Relaxed structures: Al

One point defect at a time was put into pure Al: Al vacancy; H interstitial; N interstitial. The perfect cell has 27 atoms. Its lattice was held, and the atoms relaxed.

A neutral N interstitial in Al (Fm-3m), 27-atom cell, relaxed in PBE (GPAW):
{"group": "F-43m", "cell": {"a": 12.124}, "sites": [["Al", "4a", 0, 0, 0], ["Al", "16e", 0.1607, 0.1607, 0.6607], ["Al", "16e", 0.1665, 0.1665, 0.3335], ["Al", "24f", 0, 0, 0.333], ["Al", "48h", 0.0018, 0.1658, 0.1658], ["N", "4d", 0.25, 0.25, 0.75]]}
